Relaxed structures: Be3Ni

Films of Be3Ni with (100) faces were cut to different thicknesses. Each has the bulk's composition, and bare surfaces. The in-plane lattice was held at the bulk's, and all atoms relaxed.

Be3Ni (I4/mmm), relaxed in PBEsol (GPAW):
{"group": "I4/mmm", "cell": {"a": 3.137, "c": 6.811}, "sites": [["Be", "2b", 0, 0, 0.5], ["Be", "4d", 0, 0.5, 0.25], ["Ni", "2a", 0, 0, 0]]}

The (100) surface of Be3Ni (I4/mmm), 4.7 Å film, relaxed in PBEsol (GPAW):
12
Lattice="6.8114 0 0 0 3.1369 0 0 0 16.1265" pbc="T T F"
Be 1.736 0 6.545
Be 5.075 0 6.545
Be 0 1.568 6.597
Ni 3.406 1.568 6.599
Ni 0 0 8.063
Be 3.406 0 8.063
Be 1.686 1.568 8.063
Be 5.125 1.568 8.063
Be 0 1.568 9.53
Ni 3.406 1.568 9.527
Be 1.736 0 9.581
Be 5.075 0 9.581

The (100) surface of Be3Ni (I4/mmm), 6.3 Å film, relaxed in PBEsol (GPAW):
16
Lattice="6.8114 0 0 0 3.1369 0 0 0 17.6898" pbc="T T F"
Be 1.734 0 6.536
Be 5.078 0 6.536
Be 0 1.568 6.591
Ni 3.406 1.568 6.592
Ni 0 0 8.063
Be 3.406 0 8.059
Be 1.693 1.568 8.053
Be 5.118 1.568 8.053
Be 1.713 0 9.637
Be 5.099 0 9.637
Be 0 1.568 9.631
Ni 3.406 1.568 9.627
Ni 0 0 11.098
Be 3.406 0 11.099
Be 1.672 1.568 11.153
Be 5.139 1.568 11.153

The (100) surface of Be3Ni (I4/mmm), 7.8 Å film, relaxed in PBEsol (GPAW):
20
Lattice="6.8114 0 0 0 3.1369 0 0 0 19.2531" pbc="T T F"
Be 1.736 0 6.557
Be 5.075 0 6.557
Be 0 1.568 6.605
Ni 3.406 1.568 6.6
Ni 0 0 8.072
Be 3.406 0 8.076
Be 1.693 1.568 8.058
Be 5.119 1.568 8.058
Be 1.714 0 9.627
Be 5.097 0 9.627
Be 0 1.568 9.627
Ni 3.406 1.568 9.627
Ni 0 0 11.181
Be 3.406 0 11.177
Be 1.693 1.568 11.195
Be 5.119 1.568 11.195
Be 0 1.568 12.648
Be 1.736 0 12.696
Be 5.075 0 12.696
Ni 3.406 1.568 12.653

The (100) surface of Be3Ni (I4/mmm), 9.4 Å film, relaxed in PBEsol (GPAW):
24
Lattice="6.8114 0 0 0 3.1369 0 0 0 20.8164" pbc="T T F"
Be 1.737 0 6.536
Be 5.074 0 6.536
Be 0 1.568 6.583
Ni 3.406 1.568 6.593
Be 1.695 1.568 8.047
Be 5.117 1.568 8.047
Ni 0 0 8.057
Be 3.406 0 8.059
Be 1.704 0 9.624
Be 5.107 0 9.624
Be 0 1.568 9.632
Ni 3.406 1.568 9.624
Ni 0 0 11.192
Be 3.406 0 11.184
Be 1.702 1.568 11.193
Be 5.11 1.568 11.193
Be 1.711 0 12.769
Be 5.1 0 12.769
Be 0 1.568 12.757
Ni 3.406 1.568 12.76
Ni 0 0 14.224
Be 3.406 0 14.233
Be 1.669 1.568 14.281
Be 5.143 1.568 14.281
